LaPt2Al2 (P4/nmm)

This crystal was built from LaPd2Al2 (P4/nmm) by replacing Pd by Pt.

How was it computed?
We optimised the atoms and lattice with plane-wave r2SCAN in VASP, keeping the symmetry. For comparison we relaxed it with PBEsol (Quantum ESPRESSO) and the machine-learned potential SevenNet-0.

Computing times, on virtual CPUs of a shared Intel Xeon server
Method | k-points | One run
r2SCAN (VASP) | 7×7×3 | not given
r2SCAN (GPAW) | 7×7×3 | 13 min on 6 CPUs
PBEsol (Quantum ESPRESSO) | 7×7×3 | not given
SCAN (VASP) | 7×7×3 | not given
MS0 (VASP) | 7×7×3 | not given
SevenNet-0 | n/a | under 1 s on 1 CPU
One run is the wall time to compute the 10-atom cell from scratch, at fixed geometry with those k-points, plus any analysis of its bands, orbitals and charges, which differs between methods.

The density of states is a broadened average over interpolated bands, and can be 20% or more from the value at the Fermi level itself.

What does the calculation predict?
Property | r2SCAN | PBEsol | SevenNet-0
Formation energy (eV/atom) | −1.212 | −1.077 | −1.136
Volume per atom (Å³) | 19.47 | 19.06 | 19.74
Bulk modulus (GPa) | n/a | n/a | 101
Density of states at E_F (states/eV per atom) | 0.74 | 0.77 | n/a

It has no band gap in r2SCAN.

What is known of its stability?
At 0 K, SevenNet-0 finds no imaginary vibration in a supercell of 40 atoms.

Where are the atoms?
The crystal is tetragonal (P4/nmm). Its primitive cell in POSCAR format:
LaPt2Al2
1.0
4.3509 0 0
0 4.3509 0
0 0 10.2829
Al Pt La
4 4 2
Direct
0 0 0.5
0.5 0.5 0.5
0.5 0 0.8753
0 0.5 0.1247
0 0 0
0.5 0.5 0
0.5 0 0.6315
0 0.5 0.3685
0.5 0 0.2509
0 0.5 0.7491